Relaxed structures: Ti2NCl

In Ti2NCl, every Ti atom was replaced by Zr or Hf. Each began in the structure of Ti2NCl, and the atoms and the lattice relaxed within its symmetry.

Zr2NCl (P-6m2), held on the lattice of Ti2NCl, relaxed in PBE (VASP):
{"group": "P-6m2", "cell": {"a": 2.994, "c": 6.449}, "sites": [["Cl", "1e", "2/3", "1/3", 0], ["N", "1b", 0, 0, 0.5], ["Zr", "2h", "1/3", "2/3", 0.2828]]}
